Crystal record: Y4ScAlN6 (C2/m)

This crystal was derived from Y2ScN3 (Immm) by replacing 50% of the Sc by Al in an ordered pattern.

Structure relaxed by HSE06 in our DFT code. Also run on that structure: r2SCAN+D3(BJ)+SOC (our DFT code). Relaxed separately: r2SCAN (our DFT code).

Computing times, on virtual CPUs of a shared AMD EPYC server
Method | k-points | One run
HSE06 (our DFT code) | 6×6×5 | 59 s on 4 CPUs
r2SCAN (our DFT code) | 6×6×5 | 74 s on 1 CPU
r2SCAN+D3(BJ)+SOC (our DFT code) | 6×6×5 | 4.1 min on 4 CPUs
PBE0+SOC (our DFT code) | 3×3×3 | 3.6 min on 2 CPUs
One run is the wall time to compute the 12-atom cell from scratch, at fixed geometry with those k-points, plus any analysis of its bands, orbitals and charges, which differs between methods. Semilocal runs correct the energies, forces and stresses of PBE0+SOC (our DFT code) for a coarse k-mesh, and a single run's time leaves them out.

A machine-learned potential finds that this structure, once disturbed, distorts and gains at least 15 meV per atom.

Method | Band gap (eV) | Formation energy (eV/atom) | Volume per atom (Å³) | Harmonic-mean electron mass (m_e)
HSE06 | 1.30 | −1.613 | 13.08 | n/a
r2SCAN | 0.75 | −1.738 | 13.20 | 0.269
r2SCAN+D3(BJ)+SOC | 0.73 | n/a | n/a | n/a

In HSE06 the gap is indirect. PBE0 typically makes a semiconductor's gap 0.5 eV too wide. The hybrid PBE0+SOC in our DFT code disagrees on the band gap, giving 2.01 eV. Local-orbital AM05 in the program SIESTA disagrees on the band gap, giving 0.21 eV.

At 0 K, HSE06 finds it unstable, with imaginary vibration at the zone centre (down to 205i cm⁻¹).

The crystal is monoclinic (C2/m). Its primitive cell in extended XYZ format, in Å:
12
Lattice="-1.6526 -2.3909 -4.9667 1.6526 2.3909 -4.9667 3.3042 -4.781 0" pbc="T T T"
N 1.64 -4.73 -4.967
N 1.664 -0.051 -4.967
N 3.361 -2.386 -3.445
N -0.057 -2.395 -3.445
N 3.361 -2.386 -6.489
N -0.057 -2.395 -6.489
Al 0 0 0
Sc 1.652 -2.391 -4.967
Y 1.652 -2.391 -1.634
Y 0 0 -6.612
Y 0 0 -3.321
Y 1.652 -2.391 -8.299